Relaxed structures: ZnCd2Se2Te

Films of ZnCd2Se2Te with (11-20) faces were cut to different thicknesses. Each has the bulk's composition, and bare surfaces. Indices refer to the conventional cell of the ordered crystal (P3m1). The in-plane lattice was held at the bulk's, and all atoms relaxed.

The (11-20) surface of ZnCd2Se2Te (P3m1), 4.4 Å film, relaxed in r2SCAN (VASP):
12
Lattice="10.611 0 0 0 7.507 0 0 0 15.1906" pbc="T T F"
Se 5.986 1.053 6.31
Se 2.427 3.586 6.303
Te 9.748 6.061 6.284
Zn 0.245 3.906 7.234
Cd 3.596 1.464 7.26
Cd 7.179 6.451 7.285
Cd 7.179 2.697 7.905
Cd 3.596 5.218 7.931
Zn 0.245 0.153 7.956
Te 9.748 2.307 8.907
Se 5.986 4.807 8.881
Se 2.427 7.34 8.888

The (11-20) surface of ZnCd2Se2Te (P3m1), 4.4 Å film, relaxed in PBE (GPAW):
12
Lattice="10.69 0 0 0 7.5688 0 0 0 15.1906" pbc="T T F"
Se 6.042 1.076 6.303
Se 2.452 3.619 6.303
Te 9.814 6.106 6.265
Cd 3.626 1.469 7.244
Zn 0.236 3.934 7.238
Cd 7.227 6.502 7.261
Cd 7.227 2.718 7.93
Cd 3.626 5.254 7.946
Zn 0.236 0.149 7.953
Te 9.814 2.322 8.926
Se 6.042 4.861 8.888
Se 2.452 7.403 8.887

The (11-20) surface of ZnCd2Se2Te (P3m1), 6.6 Å film, relaxed in r2SCAN (VASP):
18
Lattice="10.611 0 0 0 7.507 0 0 0 17.3812" pbc="T T F"
Se 6.113 1.231 6.364
Se 2.547 3.749 6.37
Te 9.873 6.238 6.356
Cd 3.601 1.451 6.94
Zn 0.264 3.952 7.007
Cd 7.179 6.447 6.956
Cd 6.865 2.296 8.691
Te 9.734 2.331 8.691
Cd 3.325 4.812 8.691
Se 6.01 4.848 8.691
Zn 10.594 7.287 8.691
Se 2.469 7.358 8.691
Cd 3.601 1.451 10.442
Zn 0.264 3.952 10.374
Cd 7.179 6.447 10.426
Se 6.113 1.231 11.018
Se 2.547 3.749 11.012
Te 9.873 6.238 11.025

The (11-20) surface of ZnCd2Se2Te (P3m1), 6.6 Å film, relaxed in PBE (GPAW):
18
Lattice="10.69 0 0 0 7.5688 0 0 0 17.3812" pbc="T T F"
Se 6.161 1.244 6.348
Te 9.939 6.288 6.336
Se 2.573 3.782 6.354
Cd 3.632 1.466 6.927
Cd 7.229 6.502 6.939
Zn 0.258 3.977 6.987
Cd 6.919 2.319 8.691
Te 9.802 2.343 8.691
Cd 3.354 4.856 8.691
Se 6.06 4.892 8.691
Zn 10.669 7.338 8.691
Se 2.493 7.423 8.691
Zn 0.258 3.977 10.395
Cd 7.229 6.502 10.442
Cd 3.632 1.466 10.454
Se 6.161 1.244 11.033
Se 2.573 3.782 11.027
Te 9.939 6.288 11.045

The (11-20) surface of ZnCd2Se2Te (P3m1), 8.8 Å film, relaxed in r2SCAN (VASP):
24
Lattice="10.611 0 0 0 7.507 0 0 0 19.5717" pbc="T T F"
Se 6.098 1.214 6.325
Se 2.529 3.723 6.321
Te 9.868 6.239 6.324
Cd 3.635 1.498 7.085
Zn 0.281 3.988 7.081
Cd 7.223 6.513 7.121
Cd 6.948 2.406 8.504
Cd 3.388 4.9 8.507
Zn 0.057 7.377 8.547
Te 9.781 2.385 8.78
Se 6.044 4.905 8.81
Se 2.509 7.403 8.806
Se 6.044 1.151 10.761
Se 2.509 3.649 10.766
Te 9.781 6.138 10.792
Zn 0.057 3.624 11.025
Cd 3.388 1.146 11.065
Cd 6.948 6.159 11.067
Zn 0.281 0.234 12.491
Cd 7.223 2.759 12.451
Cd 3.635 5.251 12.486
Te 9.868 2.485 13.248
Se 6.098 4.968 13.247
Se 2.529 7.476 13.25

The (11-20) surface of ZnCd2Se2Te (P3m1), 8.8 Å film, relaxed in PBE (GPAW):
24
Lattice="10.69 0 0 0 7.5688 0 0 0 19.5717" pbc="T T F"
Se 6.146 1.224 6.304
Se 2.565 3.761 6.305
Te 9.936 6.289 6.298
Cd 3.661 1.505 7.054
Zn 0.286 4.019 7.06
Cd 7.27 6.555 7.079
Cd 6.998 2.425 8.499
Cd 3.421 4.949 8.507
Zn 0.042 7.434 8.545
Te 9.847 2.403 8.769
Se 6.097 4.947 8.794
Se 2.527 7.469 8.791
Se 6.097 1.162 10.778
Se 2.527 3.685 10.781
Te 9.847 6.188 10.803
Zn 0.042 3.65 11.027
Cd 3.421 1.165 11.065
Cd 6.998 6.209 11.073
Zn 0.286 0.235 12.512
Cd 7.27 2.771 12.493
Cd 3.661 5.29 12.517
Te 9.936 2.505 13.273
Se 6.146 5.008 13.267
Se 2.565 7.545 13.267
